Relaxed structures: InGaSb2

In InGaSb2, every Sb atom was replaced by P, As or Bi. Each began in the structure of InGaSb2, and the atoms and the lattice relaxed within its symmetry.

InGaSb2 (P3m1), relaxed in r2SCAN (our DFT code):
{"group": "P3m1", "cell": {"a": 4.471, "c": 7.399}, "sites": [["Ga", "1b", "1/3", "2/3", 0.5123], ["In", "1c", "2/3", "1/3", 0.0098], ["Sb", "1b", "1/3", "2/3", 0.1519], ["Sb", "1c", "2/3", "1/3", 0.626]]}

InGaSb2 (P3m1), relaxed in AM05 (VASP):
{"group": "P3m1", "cell": {"a": 4.465, "c": 7.375}, "sites": [["Ga", "1a", 0, 0, 0.4871], ["In", "1b", "1/3", "2/3", 0.9901], ["Sb", "1a", 0, 0, 0.8485], ["Sb", "1b", "1/3", "2/3", 0.3742]]}

InGaSb2 (P3m1), relaxed in SCAN (VASP):
{"group": "P3m1", "cell": {"a": 4.46, "c": 7.37}, "sites": [["Ga", "1a", 0, 0, 0.4873], ["In", "1b", "1/3", "2/3", 0.9905], ["Sb", "1a", 0, 0, 0.8486], ["Sb", "1b", "1/3", "2/3", 0.3736]]}

InGaSb2 (P3m1), relaxed in mBEEF (VASP):
{"group": "P3m1", "cell": {"a": 4.49, "c": 7.399}, "sites": [["Ga", "1b", "1/3", "2/3", 0.5126], ["In", "1c", "2/3", "1/3", 0.0109], ["Sb", "1b", "1/3", "2/3", 0.1504], ["Sb", "1c", "2/3", "1/3", 0.6262]]}

InGaSb2 (P3m1), relaxed in HSE06 (our DFT code):
{"group": "P3m1", "cell": {"a": 4.472, "c": 7.389}, "sites": [["Ga", "1a", 0, 0, 0.4875], ["In", "1b", "1/3", "2/3", 0.9899], ["Sb", "1a", 0, 0, 0.8488], ["Sb", "1b", "1/3", "2/3", 0.3738]]}

InGaP2 (P3m1), relaxed in r2SCAN (our DFT code):
{"group": "P3m1", "cell": {"a": 4.002, "c": 6.624}, "sites": [["Ga", "1a", 0, 0, 0.4884], ["In", "1b", "1/3", "2/3", 0.9902], ["P", "1a", 0, 0, 0.8451], ["P", "1b", "1/3", "2/3", 0.3763]]}

InGaP2 (P3m1), relaxed in AM05 (VASP):
{"group": "P3m1", "cell": {"a": 3.993, "c": 6.598}, "sites": [["Ga", "1b", "1/3", "2/3", 0.512], ["In", "1c", "2/3", "1/3", 0.0099], ["P", "1b", "1/3", "2/3", 0.1544], ["P", "1c", "2/3", "1/3", 0.6237]]}

InGaP2 (P3m1), relaxed in SCAN (VASP):
{"group": "P3m1", "cell": {"a": 3.995, "c": 6.608}, "sites": [["Ga", "1a", 0, 0, 0.4882], ["In", "1b", "1/3", "2/3", 0.9902], ["P", "1a", 0, 0, 0.8458], ["P", "1b", "1/3", "2/3", 0.3758]]}

InGaP2 (P3m1), relaxed in mBEEF (VASP):
{"group": "P3m1", "cell": {"a": 4.017, "c": 6.628}, "sites": [["Ga", "1b", "1/3", "2/3", 0.5147], ["In", "1c", "2/3", "1/3", 0.0086], ["P", "1b", "1/3", "2/3", 0.1538], ["P", "1c", "2/3", "1/3", 0.623]]}

InGaP2 (P3m1), relaxed in HSE06 (our DFT code):
{"group": "P3m1", "cell": {"a": 4.007, "c": 6.62}, "sites": [["Ga", "1b", "1/3", "2/3", 0.5118], ["In", "1c", "2/3", "1/3", 0.0102], ["P", "1b", "1/3", "2/3", 0.1539], ["P", "1c", "2/3", "1/3", 0.6241]]}

InGaP2 (P3m1), relaxed in LDA (SIESTA):
{"group": "P3m1", "cell": {"a": 3.974, "c": 6.578}, "sites": [["Ga", "1b", "1/3", "2/3", 0.5123], ["In", "1c", "2/3", "1/3", 0.0094], ["P", "1b", "1/3", "2/3", 0.1543], ["P", "1c", "2/3", "1/3", 0.624]]}

InGaAs2 (P3m1), relaxed in AM05 (VASP):
{"group": "P3m1", "cell": {"a": 4.152, "c": 6.857}, "sites": [["As", "1a", 0, 0, 0.8467], ["As", "1b", "1/3", "2/3", 0.3756], ["Ga", "1a", 0, 0, 0.4878], ["In", "1b", "1/3", "2/3", 0.99]]}

InGaAs2 (P3m1), relaxed in SCAN (VASP):
{"group": "P3m1", "cell": {"a": 4.147, "c": 6.859}, "sites": [["As", "1b", "1/3", "2/3", 0.1534], ["As", "1c", "2/3", "1/3", 0.6249], ["Ga", "1b", "1/3", "2/3", 0.5126], ["In", "1c", "2/3", "1/3", 0.0091]]}

InGaAs2 (P3m1), relaxed in mBEEF (VASP):
{"group": "P3m1", "cell": {"a": 4.157, "c": 6.909}, "sites": [["As", "1b", "1/3", "2/3", 0.1535], ["As", "1c", "2/3", "1/3", 0.6256], ["Ga", "1b", "1/3", "2/3", 0.5101], ["In", "1c", "2/3", "1/3", 0.0107]]}

InGaAs2 (P3m1), relaxed in HSE06 (our DFT code):
{"group": "P3m1", "cell": {"a": 4.158, "c": 6.865}, "sites": [["As", "1b", "1/3", "2/3", 0.1529], ["As", "1c", "2/3", "1/3", 0.6248], ["Ga", "1b", "1/3", "2/3", 0.5119], ["In", "1c", "2/3", "1/3", 0.0104]]}

InGaAs2 (P3m1), relaxed in LDA (SIESTA):
{"group": "P3m1", "cell": {"a": 4.129, "c": 6.824}, "sites": [["As", "1a", 0, 0, 0.8468], ["As", "1b", "1/3", "2/3", 0.3753], ["Ga", "1a", 0, 0, 0.4875], ["In", "1b", "1/3", "2/3", 0.9904]]}

InGaBi2 (P3m1), relaxed in r2SCAN (our DFT code):
{"group": "P3m1", "cell": {"a": 4.621, "c": 7.634}, "sites": [["Bi", "1a", 0, 0, 0.8485], ["Bi", "1b", "1/3", "2/3", 0.3744], ["Ga", "1a", 0, 0, 0.4868], ["In", "1b", "1/3", "2/3", 0.9903]]}

InGaBi2 (P3m1), relaxed in AM05 (VASP):
{"group": "P3m1", "cell": {"a": 4.623, "c": 7.621}, "sites": [["Bi", "1b", "1/3", "2/3", 0.1509], ["Bi", "1c", "2/3", "1/3", 0.6256], ["Ga", "1b", "1/3", "2/3", 0.5136], ["In", "1c", "2/3", "1/3", 0.01]]}

InGaBi2 (P3m1), relaxed in SCAN (VASP):
{"group": "P3m1", "cell": {"a": 4.592, "c": 7.584}, "sites": [["Bi", "1a", 0, 0, 0.8489], ["Bi", "1b", "1/3", "2/3", 0.3739], ["Ga", "1a", 0, 0, 0.4873], ["In", "1b", "1/3", "2/3", 0.9899]]}

InGaBi2 (P3m1), relaxed in mBEEF (VASP):
{"group": "P3m1", "cell": {"a": 4.607, "c": 7.607}, "sites": [["Bi", "1b", "1/3", "2/3", 0.1509], ["Bi", "1c", "2/3", "1/3", 0.6252], ["Ga", "1b", "1/3", "2/3", 0.5152], ["In", "1c", "2/3", "1/3", 0.0087]]}

InGaBi2 (P3m1), relaxed in HSE06 (our DFT code):
{"group": "P3m1", "cell": {"a": 4.62, "c": 7.622}, "sites": [["Bi", "1b", "1/3", "2/3", 0.1508], ["Bi", "1c", "2/3", "1/3", 0.626], ["Ga", "1b", "1/3", "2/3", 0.5132], ["In", "1c", "2/3", "1/3", 0.01]]}

InGaBi2 (P3m1), relaxed in LDA (SIESTA):
{"group": "P3m1", "cell": {"a": 4.573, "c": 7.547}, "sites": [["Bi", "1a", 0, 0, 0.8488], ["Bi", "1b", "1/3", "2/3", 0.3744], ["Ga", "1a", 0, 0, 0.4861], ["In", "1b", "1/3", "2/3", 0.9908]]}

InGaAs2 (P3m1), held on the lattice of InGaSb2, relaxed in r2SCAN (our DFT code):
{"group": "P3m1", "cell": {"a": 4.472, "c": 7.398}, "sites": [["As", "1b", "1/3", "2/3", 0.1504], ["As", "1c", "2/3", "1/3", 0.6259], ["Ga", "1b", "1/3", "2/3", 0.5087], ["In", "1c", "2/3", "1/3", 0.015]]}

InGaAs2 (P3m1), held on the lattice of InGaSb2, relaxed in AM05 (VASP):
{"group": "P3m1", "cell": {"a": 4.466, "c": 7.373}, "sites": [["As", "1b", "1/3", "2/3", 0.15], ["As", "1c", "2/3", "1/3", 0.626], ["Ga", "1b", "1/3", "2/3", 0.5092], ["In", "1c", "2/3", "1/3", 0.0148]]}

InGaAs2 (P3m1), held on the lattice of InGaSb2, relaxed in SCAN (VASP):
{"group": "P3m1", "cell": {"a": 4.461, "c": 7.365}, "sites": [["As", "1a", 0, 0, 0.8501], ["As", "1b", "1/3", "2/3", 0.3737], ["Ga", "1a", 0, 0, 0.4915], ["In", "1b", "1/3", "2/3", 0.9847]]}

InGaAs2 (P3m1), held on the lattice of InGaSb2, relaxed in mBEEF (VASP):
{"group": "P3m1", "cell": {"a": 4.491, "c": 7.4}, "sites": [["As", "1a", 0, 0, 0.8486], ["As", "1b", "1/3", "2/3", 0.3732], ["Ga", "1a", 0, 0, 0.495], ["In", "1b", "1/3", "2/3", 0.9832]]}

InGaAs2 (P3m1), held on the lattice of InGaSb2, relaxed in HSE06 (our DFT code):
{"group": "P3m1", "cell": {"a": 4.473, "c": 7.388}, "sites": [["As", "1a", 0, 0, 0.8503], ["As", "1b", "1/3", "2/3", 0.3737], ["Ga", "1a", 0, 0, 0.4909], ["In", "1b", "1/3", "2/3", 0.9851]]}

InGaAs2 (P3m1), held on the lattice of InGaSb2, relaxed in LDA (SIESTA):
{"group": "P3m1", "cell": {"a": 4.429, "c": 7.314}, "sites": [["As", "1a", 0, 0, 0.85], ["As", "1b", "1/3", "2/3", 0.3738], ["Ga", "1a", 0, 0, 0.49], ["In", "1b", "1/3", "2/3", 0.9862]]}
